Relaxed structures: Hg2SnSiAs4

In Hg2SnSiAs4, every As atom was replaced by Sb or Bi. Each began in the structure of Hg2SnSiAs4, and the atoms and the lattice relaxed within its symmetry.

Hg2SnSiSb4 (I-4), relaxed in PBEsol (our DFT code):
{"group": "I-4", "cell": {"a": 6.393, "c": 12.532}, "sites": [["Hg", "2a", 0, 0, 0], ["Hg", "2d", 0, 0.5, 0.75], ["Sb", "8g", 0.2329, 0.7402, 0.132], ["Si", "2c", 0, 0.5, 0.25], ["Sn", "2b", 0, 0, 0.5]]}

Hg2SnSiSb4 (I-4), relaxed in HSE06 (our DFT code):
{"group": "I-4", "cell": {"a": 6.424, "c": 12.558}, "sites": [["Hg", "2a", 0, 0, 0], ["Hg", "2d", 0, 0.5, 0.75], ["Sb", "8g", 0.2331, 0.7374, 0.1318], ["Si", "2c", 0, 0.5, 0.25], ["Sn", "2b", 0, 0, 0.5]]}

Hg2SnSiSb4 (I-4), relaxed in LDA (CP2K):
{"group": "I-4", "cell": {"a": 6.339, "c": 12.414}, "sites": [["Hg", "2a", 0, 0, 0], ["Hg", "2d", 0, 0.5, 0.75], ["Sb", "8g", 0.2343, 0.7393, 0.1314], ["Si", "2c", 0, 0.5, 0.25], ["Sn", "2b", 0, 0, 0.5]]}

Hg2SnSiBi4 (I-4), relaxed in PBEsol (our DFT code):
{"group": "I-4", "cell": {"a": 6.635, "c": 12.905}, "sites": [["Bi", "8g", 0.2337, 0.7411, 0.1318], ["Hg", "2a", 0, 0, 0], ["Hg", "2d", 0, 0.5, 0.75], ["Si", "2c", 0, 0.5, 0.25], ["Sn", "2b", 0, 0, 0.5]]}

Hg2SnSiBi4 (I-4), relaxed in HSE06 (our DFT code):
{"group": "I-4", "cell": {"a": 6.667, "c": 12.948}, "sites": [["Bi", "8g", 0.2337, 0.7383, 0.1317], ["Hg", "2a", 0, 0, 0], ["Hg", "2d", 0, 0.5, 0.75], ["Si", "2c", 0, 0.5, 0.25], ["Sn", "2b", 0, 0, 0.5]]}

Hg2SnSiBi4 (I-4), relaxed in LDA (CP2K):
{"group": "I-4", "cell": {"a": 6.555, "c": 12.762}, "sites": [["Bi", "8g", 0.235, 0.7406, 0.1312], ["Hg", "2a", 0, 0, 0], ["Hg", "2d", 0, 0.5, 0.75], ["Si", "2c", 0, 0.5, 0.25], ["Sn", "2b", 0, 0, 0.5]]}
